Relaxed structures: WMoTe4

In WMoTe4, every Te atom was replaced by S or Se. Each began in the structure of WMoTe4, and the atoms and the lattice relaxed within its symmetry.

WMoS4 (P21/m), relaxed in PBE+D3(BJ) (VASP):
{"group": "P2_1/m", "cell": {"a": 5.686, "b": 3.187, "c": 11.723, "beta": 96.32}, "sites": [["Mo", "2e", 0.2014, 0.25, 0.007], ["S", "2e", 0.0549, 0.25, 0.3868], ["S", "2e", 0.1132, 0.75, 0.1469], ["S", "2e", 0.3943, 0.75, 0.8872], ["S", "2e", 0.4477, 0.25, 0.6481], ["W", "2e", 0.3013, 0.75, 0.5055]]}

WMoSe4 (P21/m), relaxed in PBE+D3(BJ) (VASP):
{"group": "P2_1/m", "cell": {"a": 5.915, "b": 3.28, "c": 12.591, "beta": 94.72}, "sites": [["Mo", "2e", 0.1924, 0.25, 0.0074], ["Se", "2e", 0.0567, 0.25, 0.389], ["Se", "2e", 0.1044, 0.75, 0.1489], ["Se", "2e", 0.4038, 0.75, 0.8895], ["Se", "2e", 0.4425, 0.25, 0.6505], ["W", "2e", 0.3107, 0.75, 0.5067]]}
